Computed properties of Sr2SnSe3 (P-3m1)

The starting structure is a calculated one from the Open Quantum Materials Database.

The geometry is from PBEsol (GPAW, 550 eV cutoff) under symmetry constraints. Single-point runs followed with the hybrid HSE06 (VASP).

Computing times, on virtual CPUs of a shared AMD EPYC server
Method | k-points | One run
PBEsol (GPAW) | 7×7×3 | 60 s on 2 CPUs
r2SCAN (VASP) | 7×7×3 | not given
MS0 (VASP) | 7×7×3 | not given
HSE06 (VASP) | 4×4×2 | not given
HSE12s (VASP) | 4×4×2 | not given
One run is the wall time to compute the 6-atom cell from scratch, at fixed geometry with those k-points, plus any analysis of its bands, orbitals and charges, which differs between methods.

For the thermal conductivity, force constants were fitted to randomly displaced supercells, with k-meshes of their own, for the phonons' Boltzmann equation with three-phonon, four-phonon and isotope scattering. The crystal is perfect, ordered and at its 0 K volume, and conduction and scattering by electrons are left out. With PBEsol, half of about 90 measured crystals came within a fifth and nine in ten within a factor of 1.7, not counting the softest and most anharmonic, for which no value is given. Heat that tunnels between modes is added, by Wigner's formula. Where vibrations are sensitive to thermal motion, as here, PBEsol has typically come out a sixth too low.

Property | Method and value
Band gap (eV) | PBEsol gives 1.24, HSE06 gives 1.93
Formation energy (eV/atom) | PBEsol gives −1.490
Volume per atom (Å³) | PBEsol gives 28.96
Mean lattice thermal conductivity at 300 K (W/(m K)) | PBEsol gives 2.04

In PBEsol the gap is direct; the valence edge is mainly Se p and Sn s; the conduction edge is mainly Sn p and Se s.

At 0 K, PBEsol finds no imaginary vibration at the zone centre.

The crystal is trigonal (P-3m1). Its primitive cell in JSON:
{"lattice_angstrom": [[4.3386, 0.0, 0.0], [-2.1693, 3.7573, 0.0], [0.0, 0.0, 10.6592]], "species": ["Se", "Se", "Se", "Sr", "Sr", "Sn"], "fractional": [[0.0, 0.0, 0.5], [0.3333, 0.6667, 0.839], [0.6667, 0.3333, 0.161], [0.3333, 0.6667, 0.3304], [0.6667, 0.3333, 0.6696], [0.0, 0.0, 0.0]]}